Monoclinic K2Ag4Co2O5 from first principles

The starting structure is that of K2Na4Co2O5 (P21/c), with Na replaced by Ag.

VASP relaxed the atoms and the lattice in PBE+U, with PBE PAW potentials (O, K_sv, Co, Ag), a 520 eV cutoff, Gaussian smearing of 0.05 eV, U = 3.32 eV on Co d and 4×3×2 k-points along the computed cell's own vectors. r2SCAN was run once at that geometry, with no U, from the same starting spins. The spins are collinear and spin–orbit coupling is left out, so no moment has an orbital part. An atom's moment is the part within a sphere round it, so the atoms' moments needn't add up to the cell's. In a test, such moments on V to Ni lay typically 0.2 to 0.4 μB from measured ordered moments. In a test, a search of spin orders like the one below ended with antiparallel spins for three in four known antiferromagnets, and with parallel ones for seven in eight ferromagnets.

Computing times, on virtual CPUs of a shared server
Method | k-points | Work | Runs | Total CPU time
PBE+U (VASP) | 4×3×2 | 1 cell of 26 atoms, relaxed | 10 | 10 h
r2SCAN (VASP) | 4×3×2 | 1 cell of 26 atoms, fixed geometry | 1 | 1.9 h
A total includes any relaxation, mostly from another method's geometry, and further runs for band edges, spin states, other properties or references, whose cells and meshes can differ.

The atoms moved far, or the cell changed much in shape, as it relaxed. So its bonds may not be those of the starting structure. The PBE+U formation energy is against the pure elements, each relaxed by the same method but with no U on Co. It includes the fitted corrections of Wang et al. (2021) that the Materials Project uses: −0.687 eV for each O and −1.638 eV for each Co. In a test on known compounds, such values lay typically 0.05 eV per atom from measured enthalpies, and over 0.18 in one case of ten. It doesn't show whether the crystal is stable against other compounds.

The crystal is monoclinic (P21/c). Its 26-atom cell in JSON:
{"lattice_angstrom": [[6.6612, 0.0, 0.0842], [0.0, 6.8013, 0.0], [-6.5022, 0.0, 10.1059]], "species": ["O", "O", "O", "O", "O", "O", "O", "O", "O", "O", "K", "K", "K", "K", "Co", "Co", "Co", "Co", "Ag", "Ag", "Ag", "Ag", "Ag", "Ag", "Ag", "Ag"], "fractional": [[0.5955, 0.1973, 0.3743], [0.0576, 0.8572, 0.315], [0.5955, 0.3027, 0.8743], [0.0576, 0.6428, 0.815], [0.4045, 0.8027, 0.6257], [0.9424, 0.1428, 0.685], [0.4045, 0.6973, 0.1257], [0.9424, 0.3572, 0.185], [0.0, 0.5, 0.5], [0.0, 0.0, 0.0], [0.7192, 0.7492, 0.5608], [0.7192, 0.7508, 0.0608], [0.2808, 0.2508, 0.4392], [0.2808, 0.2492, 0.9392], [0.8753, 0.2791, 0.5381], [0.1247, 0.7209, 0.4619], [0.8753, 0.2209, 0.0381], [0.1247, 0.7791, 0.9619], [0.312, 0.5606, 0.7406], [0.312, 0.9394, 0.2406], [0.688, 0.4394, 0.2594], [0.688, 0.0606, 0.7594], [0.7991, 0.0162, 0.3294], [0.7991, 0.4838, 0.8294], [0.2009, 0.9838, 0.6706], [0.2009, 0.5162, 0.1706]]}

Spin moments in μB, in the same order of atoms:
PBE+U: 0.08 −0.14 0.08 −0.14 −0.08 0.14 −0.08 0.14 0.00 0.00 0.00 0.00 0.00 0.00 2.55 −2.55 2.55 −2.55 0.00 0.00 0.00 0.00 0.00 0.00 0.00 0.00
r2SCAN: 0.12 −0.19 0.12 −0.19 −0.12 0.19 −0.12 0.19 0.00 0.00 0.00 0.00 0.00 0.00 2.48 −2.48 2.48 −2.48 0.00 0.00 0.00 0.00 −0.01 −0.01 0.01 0.01

Net spin moment of the 26-atom cell: PBE+U gives 0.00 μB, r2SCAN gives 0.00 μB
Formation energy: PBE+U gives −0.806 eV/atom
Volume: PBE+U gives 17.75 Å³ per atom

In PBE+U the state given has antiparallel spins that cancel, and a gap at the computed k-points. Its spins started with sizes of 4 μB on Co. The crystal was first relaxed from a start with parallel spins, and two other patterns of signs were then tried at that geometry. The lower lay 30 meV per atom of Co below the first state, so it was relaxed in its turn and is the one given. The first had parallel spins, with a net moment of 12.00 μB for this cell. An order that wasn't tried may lie lower. The relaxation kept the symmetry of the atoms and their starting spins. Any distortions of under 0.02 Å were then averaged out.